Relaxed structures: La3Pt4Ge2

One point defect at a time was put into La3Pt4Ge2: La vacancy (site 1 of 2); La vacancy (site 2 of 2); Ge interstitial. The perfect cell has 27 atoms. Its lattice was held, and the atoms relaxed.

La3Pt4Ge2 (C2/m), relaxed in PBEsol:
{"group": "C2/m", "cell": {"a": 11.133, "b": 4.321, "c": 8.623, "beta": 106.78}, "sites": [["Ge", "4i", 0.1151, 0.5, 0.2891], ["La", "2a", 0, 0, 0], ["La", "4i", 0.163, 0.5, 0.674], ["Pt", "4i", 0.0604, 0, 0.3854], ["Pt", "4i", 0.2139, 0.5, 0.0679]]}

A neutral La vacancy (site 1 of 2) in La3Pt4Ge2 (C2/m), 27-atom cell, relaxed in PBEsol (doubtful: the cell's symmetry or starting geometry may have kept it from a lower structure):
{"group": "C2/m", "cell": {"a": 11.133, "b": 12.964, "c": 8.623, "beta": 106.78}, "sites": [["Ge", "4i", 0.1006, 0.5, 0.3161], ["Ge", "8j", 0.0473, 0.1549, 0.2073], ["La", "4g", 0, 0.3578, 0], ["La", "4i", 0.2079, 0.5, 0.7264], ["La", "8j", 0.1787, 0.1686, 0.6456], ["Pt", "4i", 0.0379, 0, 0.3676], ["Pt", "4i", 0.2284, 0.5, 0.1031], ["Pt", "8j", 0.051, 0.3185, 0.3733], ["Pt", "8j", 0.1782, 0.1713, 0.0223]]}

A neutral La vacancy (site 2 of 2) in La3Pt4Ge2 (C2/m), 27-atom cell, relaxed in PBEsol:
26
Lattice="-5.5666 -6.482 0.0226 -5.5666 6.482 0.0226 2.4554 0 -8.2658" pbc="T T T"
La -3.152 -2.218 -8.148
La -3.152 2.218 -8.148
Pt -1.042 0 -7.67
Pt -6.383 -2.161 -7.624
Pt -6.383 2.161 -7.624
Ge -2.742 0 -5.859
La -5.54 -4.503 -5.578
La -5.54 4.503 -5.578
Ge -7.568 -2.068 -5.495
Ge -7.568 2.068 -5.495
Pt -3.318 -2.3 -5.107
Pt -3.318 2.3 -5.107
Pt -8.644 0 -4.751
Pt -5.65 -2.178 -3.535
Pt -5.65 2.178 -3.535
Pt 0.297 0 -3.132
La -3.166 0 -2.766
Ge -6.444 0 -2.723
La -3.112 -4.174 -2.544
La -3.112 4.174 -2.544
Ge -6.249 -4.33 -2.432
Ge -6.249 4.33 -2.432
Pt -7.766 0 -0.624
Pt -2.229 -2.065 -0.548
Pt -2.229 2.065 -0.548
La -10.981 0 0.038

A neutral Ge interstitial in La3Pt4Ge2 (C2/m), 27-atom cell, relaxed in PBEsol:
28
Lattice="-5.5666 -6.482 0.0226 -5.5666 6.482 0.0226 2.4554 0 -8.2658" pbc="T T T"
La 2.401 -0.007 -8.25
La -3.165 2.168 -8.228
La -3.106 -2.161 -8.054
Pt -6.523 -2.161 -7.671
Pt -0.881 0.065 -7.728
Pt -6.447 2.096 -7.705
Ge -2.549 -4.275 -5.869
Ge -2.549 -0.046 -5.869
La -5.622 4.321 -5.752
Ge -2.486 4.321 -5.796
La -5.661 0.133 -5.624
La -0.095 2.028 -5.647
Pt -3.408 2.148 -5.071
Pt -8.974 0.013 -5.048
Pt -2.919 -2.161 -4.585
Pt -6.514 -2.161 -3.854
Pt 0.163 0.02 -3.211
Pt -5.404 2.141 -3.188
La -2.841 0.452 -2.656
Ge -6.548 4.321 -2.733
Ge -4.325 -2.161 -2.576
La -8.408 1.708 -2.633
La -3.36 4.321 -2.501
Ge -5.935 -4.156 -2.301
Ge -5.935 -0.165 -2.301
Pt -2.344 -2.161 -0.715
Pt -7.66 -0.112 -0.487
Pt -2.093 2.273 -0.51
